Relaxed structures: Ru7Ni3

The amount of Co in Ru7Ni3 was varied, by putting it in place of one Ru atom (site 2 of 4) in cells of 30 and 10 atoms. In each cell the atoms and the lattice relaxed.

Ru7Ni3 (P-6m2), spin-polarized, relaxed in BLYP (VASP):
{"group": "P-6m2", "cell": {"a": 2.738, "c": 21.093}, "sites": [["Ni", "1a", 0, 0, 0], ["Ni", "2h", "1/3", "2/3", 0.0923], ["Ru", "1d", "1/3", "2/3", 0.5], ["Ru", "2g", 0, 0, 0.1905], ["Ru", "2g", 0, 0, 0.396], ["Ru", "2h", "1/3", "2/3", 0.2921]]}

Ru7Ni3 (P-6m2), spin-polarized, relaxed in WC (SIESTA):
{"group": "P-6m2", "cell": {"a": 2.675, "c": 20.618}, "sites": [["Ni", "1a", 0, 0, 0], ["Ni", "2h", "1/3", "2/3", 0.0911], ["Ru", "1d", "1/3", "2/3", 0.5], ["Ru", "2g", 0, 0, 0.1886], ["Ru", "2g", 0, 0, 0.3955], ["Ru", "2h", "1/3", "2/3", 0.2911]]}

Co substituting for Ru (site 2 of 4) in Ru7Ni3 (P-6m2), 4.76% Co, spin-polarized, relaxed in r2SCAN (our DFT code):
{"group": "P31m", "cell": {"a": 4.616, "c": 20.655}, "sites": [["Co", "1a", 0, 0, 0.2924], ["Ni", "1a", 0, 0, 0.0921], ["Ni", "1a", 0, 0, 0.9089], ["Ni", "2b", "1/3", "2/3", 0.0933], ["Ni", "2b", "1/3", "2/3", 0.9086], ["Ni", "3c", 0, 0.6646, 0.0004], ["Ru", "1a", 0, 0, 0.4988], ["Ru", "1a", 0, 0, 0.7072], ["Ru", "2b", "1/3", "2/3", 0.2922], ["Ru", "2b", "1/3", "2/3", 0.499], ["Ru", "2b", "1/3", "2/3", 0.7076], ["Ru", "3c", 0, 0.6663, 0.6033], ["Ru", "3c", 0, 0.6667, 0.8094], ["Ru", "3c", 0, 0.6699, 0.3954], ["Ru", "3c", 0, 0.6735, 0.1912]]}

Co substituting for Ru (site 2 of 4) in Ru7Ni3 (P-6m2), 4.76% Co, spin-polarized, relaxed in PBEsol (our DFT code):
{"group": "P31m", "cell": {"a": 4.594, "c": 20.526}, "sites": [["Co", "1a", 0, 0, 0.7082], ["Ni", "1a", 0, 0, 0.0916], ["Ni", "1a", 0, 0, 0.9074], ["Ni", "2b", "1/3", "2/3", 0.0916], ["Ni", "2b", "1/3", "2/3", 0.9065], ["Ni", "3c", 0, 0.3347, 0.9992], ["Ru", "1a", 0, 0, 0.2925], ["Ru", "1a", 0, 0, 0.5012], ["Ru", "2b", "1/3", "2/3", 0.2921], ["Ru", "2b", "1/3", "2/3", 0.5012], ["Ru", "2b", "1/3", "2/3", 0.7081], ["Ru", "3c", 0, 0.3274, 0.8089], ["Ru", "3c", 0, 0.3295, 0.6053], ["Ru", "3c", 0, 0.3332, 0.1898], ["Ru", "3c", 0, 0.3335, 0.3967]]}

Co substituting for Ru (site 2 of 4) in Ru7Ni3 (P-6m2), 14.3% Co, spin-polarized, relaxed in r2SCAN (our DFT code):
10
Lattice="2.6562 0 0 -1.3281 2.3003 0 0 0 20.5273" pbc="T T T"
Ni 0 0 0.045
Ni 0 1.534 1.967
Ru 0 0 3.973
Co 0 1.534 5.993
Ru 0 0 8.064
Ru 0 1.534 10.18
Ru 0 0 12.349
Ru 0 1.534 14.51
Ru 0 0 16.617
Ni 0 1.534 18.675

Co substituting for Ru (site 2 of 4) in Ru7Ni3 (P-6m2), 14.3% Co, spin-polarized, relaxed in PBEsol (our DFT code):
10
Lattice="2.6432 0 0 -1.3216 2.2891 0 0 0 20.3572" pbc="T T T"
Ni 0 0 0.058
Ni 0 1.526 1.961
Ru 0 0 3.957
Co 0 1.526 5.936
Ru 0 0 7.961
Ru 0 1.526 10.085
Ru 0 0 12.24
Ru 0 1.526 14.393
Ru 0 0 16.498
Ni 0 1.526 18.517

Co substituting for Ru (site 2 of 4) in Ru7Ni3 (P-6m2), 14.3% Co, spin-polarized, relaxed in BLYP (VASP):
10
Lattice="2.7219 0 0 -1.3609 2.3572 0 0 0 20.8748" pbc="T T T"
Ni 0 0 0.058
Ni 0 1.571 2.02
Ru 0 0 4.066
Co 0 1.571 6.094
Ru 0 0 8.175
Ru 0 1.571 10.341
Ru 0 0 12.55
Ru 0 1.571 14.755
Ru 0 0 16.901
Ni 0 1.571 18.978

Co substituting for Ru (site 2 of 4) in Ru7Ni3 (P-6m2), 14.3% Co, spin-polarized, relaxed in WC (SIESTA):
10
Lattice="2.6546 0 0 -1.3273 2.2989 0 0 0 20.4016" pbc="T T T"
Ni 0 0 0.062
Ni 0 1.533 1.954
Ru 0 0 3.958
Co 0 1.533 5.938
Ru 0 0 7.963
Ru 0 1.533 10.102
Ru 0 0 12.268
Ru 0 1.533 14.433
Ru 0 0 16.554
Ni 0 1.533 18.575
